Crystal record: Ti2PdN (R-3m)

The starting structure is a calculated one from the Alexandria database (agm003627810).

How was it computed?
r2SCAN: meta-GGA DFT (our DFT code), gave the structure
PBEsol: plane-wave DFT (our DFT code), relaxed for itself

Computing times, on virtual CPUs of a shared AMD EPYC server
Method | k-points | One run
r2SCAN (our DFT code) | 15×15×15 | 53 s on 1 CPU
PBEsol (our DFT code) | 15×15×15 | 36 s on 1 CPU
r2SCAN+rVV10 (VASP) | 15×15×15 | not given
TM (VASP) | 15×15×15 | not given
HSE06 (our DFT code) | 12×12×12 | 34 s on 8 CPUs
HSE12+SOC (our DFT code) | 12×12×12 | 2.7 min on 16 CPUs
RPA@r2SCAN (VASP) | n/a | not given
PBEsol+DMFT (w2dynamics) | 16×16×16 | not given
One run is the wall time to compute the 4-atom cell from scratch, at fixed geometry with those k-points, plus any analysis of its bands, orbitals and charges, which differs between methods. The RPA's time for a cell covers about twenty starts of its program, on the primitive cell and several k-meshes, which count as one run. DMFT's k-points and times are for primitive cells, which can have fewer atoms, and one run covers its bands and all the iterations of its loop.

The plasma energy is the unscreened one, from the bands' slopes on the Fermi surface, which was sampled on a fine grid of its own, and not on the k-mesh. It is not the plasmon's energy, which is shifted by transitions between bands. Among metals that have been measured, Drude fits to optical data mostly come within 10% of such values for simple and noble metals. They are up to about 40% lower for transition metals and their compounds, and lower still for strongly correlated ones. The mean over directions is a root mean square, and can be far from the value in any one direction: here the values in the basal plane and along c differ by a factor of up to 1.8. The resistivity is only the part that phonons cause in a perfect, ordered crystal, by the Boltzmann equation with harmonic phonons and no thermal expansion. In tests, half of 74 compounds measured 1.1 to 2 times r2SCAN's value, or 1.2 to 2.1 times PBEsol's, in part from their defects. A quarter measured more, carbides often several times as much, and a few about a third less than was computed. The mean over directions is the inverse of the mean conductivity, and is near a polycrystal's value.

Where are the atoms?
The crystal is trigonal (R-3m). Its primitive cell in POSCAR format:
Ti2PdN
1.0
1.4784 2.5606 0
-1.4784 2.5606 0
0 -1.7071 6.7033
N Ti Pd
1 2 1
Direct
0.5 0.5 0.5
0.2249 0.2249 0.6747
0.7751 0.7751 0.3253
0 0 0

What does the calculation predict?
Method | Formation energy (eV/atom) | Volume per atom (Å³) | Resistivity from phonons at 300 K (mean over directions), in μΩ cm | Drude plasma energy (mean over directions), in eV
r2SCAN | −1.257 | 12.69 | 23.1 | 3.96
PBEsol | −1.267 | 12.42 | 23.4 | 3.83

It has no band gap in r2SCAN, and the states at the Fermi level are mainly Ti d. It has none in HSE06 or HSE12+SOC either. Dynamical mean-field theory (PBEsol+DMFT in w2dynamics; U = 5.2 eV and J = 0.7 eV on Pd d; U = 4.6 eV and J = 0.57 eV on Ti d; a static U of 6 eV on N p) describes the paramagnet at 600 K. Such results depend on U and J, and some true Mott insulators stay metals. The paramagnet is a Fermi liquid. It has a mass enhancement of 1.2 and no large unscreened d moment.

What is known of its stability?
At 0 K, r2SCAN finds no imaginary vibration in a supercell of 500 atoms. The RPA's numerical error is about 5 meV per atom in a crystal with a clear gap and 15 in one without, or at times three times that, so it doesn't resolve smaller differences. In RPA@r2SCAN (VASP), at the r2SCAN geometry, this crystal's formation energy from the elements is −1.147 eV/atom.